LiCu3O2 (P2)

LiCu3O2 was built from InCu3O2 (P2; itself made from Cu2O by substitution) by replacing In by Li.

The geometry is from r2SCAN (our DFT code, 500 eV cutoff) under symmetry constraints. Single-point runs followed with the hybrid HSE06 (VASP). Values from PBEsol (our DFT code) follow a separate relaxation.

Computing times, on virtual CPUs of a shared AMD EPYC server
Method | k-points | One run
r2SCAN (our DFT code) | 5×6×3 | 74 s on 1 CPU
PBEsol (our DFT code) | 5×6×3 | 42 s on 1 CPU
LAK (VASP) | 5×6×3 | not given
MGGAC (VASP) | 5×6×3 | not given
HSE06 (VASP) | 3×3×2 | not given
HSE12 (VASP) | 3×3×2 | not given
One run is the wall time to compute the 12-atom cell from scratch, at fixed geometry with those k-points, plus any analysis of its bands, orbitals and charges, which differs between methods.

The cell's proportions changed by 26% as it relaxed.

Band gap (eV): r2SCAN gives 1.36, HSE06 gives 2.56, PBEsol gives 1.14
Formation energy (eV/atom): r2SCAN gives −0.832, PBEsol gives −0.736
Volume per atom (Å³): r2SCAN gives 12.49, PBEsol gives 12.33
Bulk modulus (GPa): PBEsol gives 90
Harmonic-mean electron mass (m_e): r2SCAN gives 1.178, PBEsol gives 0.889
Harmonic-mean hole mass (m_e): PBEsol gives 0.58

In r2SCAN the gap is direct; the valence edge is mainly Cu d and O p.

At 0 K, r2SCAN finds no imaginary vibration at the zone centre.

The crystal is monoclinic (P2). Its primitive cell in fractional coordinates:
a, b, c = 4.174, 4.294, 8.369 Å; α, β, γ = 90°, 91.79°, 90°
O 0.5 0.4969 0
O 0.9888 0.9906 0.7434
O 0.5 0.5192 0.5
O 0.0112 0.9906 0.2566
Cu 0.2432 0.7506 0.1206
Cu 0.2373 0.2361 0.8778
Cu 0.7568 0.7506 0.8794
Cu 0.7627 0.2361 0.1222
Cu 0.2658 0.2624 0.3706
Cu 0.7342 0.2624 0.6294
Li 0.2691 0.7522 0.6341
Li 0.7309 0.7522 0.3659